Computed properties of FeVO3 (R3c)

FeVO3 was built from CrVO3 (R3c) by replacing Cr by Fe.

The geometry is from r2SCAN (VASP, 520 eV cutoff) under symmetry constraints. Single-point runs followed with the hybrid HSE03 (VASP). Values from the machine-learned potential PET-OMat-S follow a separate relaxation.

Computing times, on virtual CPUs of a shared Intel Xeon server
Method | k-points | One run
r2SCAN (VASP) | 8×8×8 | not given
r2SCAN (GPAW) | 8×8×8 | 11 min on 8 CPUs
r2SCAN+rVV10 (VASP) | 8×8×8 | not given
HSE03 (VASP) | 5×5×5 | not given
PET-OMat-S | n/a | under 1 s on 1 CPU
One run is the wall time to compute the 10-atom cell from scratch, at fixed geometry with those k-points, plus any analysis of its bands, orbitals and charges, which differs between methods.

r2SCAN tends to overstate a metal's moments. r2SCAN often misses the gap of magnetic compounds like this one. The density of states is a broadened average over interpolated bands, and can be 20% or more from the value at the Fermi level itself. Bulk FeVO3 was computed with parallel spins. At its relaxed geometry under PBEsol, one antiparallel start ends about 55 meV per magnetic atom higher, and no other order was tried. That test may not hold for r2SCAN, which finds much larger moments.

data_FeVO3
_symmetry_space_group_name_H-M 'R3c'
_symmetry_Int_Tables_number 161
_cell_length_a 5.049
_cell_length_b 5.049
_cell_length_c 13.585
_cell_angle_alpha 90
_cell_angle_beta 90
_cell_angle_gamma 120
loop_
_atom_site_label
_atom_site_fract_x
_atom_site_fract_y
_atom_site_fract_z
O1 0.3468 0.0361 0.0803
V1 0 0 0.1526
Fe1 0 0 0.3564

Property | Method and value
Formation energy (eV/atom) | r2SCAN gives −2.116
Spin moment per atom (μB) | r2SCAN gives 1.16, HSE03 gives 1.40
Volume per atom (Å³) | r2SCAN gives 10.00, PET-OMat-S gives 10.54
Density of states within 0.4 eV of E_F (states/eV per atom) | r2SCAN gives 0.71

It has no band gap in r2SCAN, and the states at the Fermi level are mainly V d and Fe d. All-electron PBEsol in the program FLEUR disagrees on the density of states within 0.4 eV of E_F, giving 1.00 states/eV per atom.

At 0 K, PET-OMat-S finds it unstable, with imaginary vibration at the zone centre (down to 136i cm⁻¹).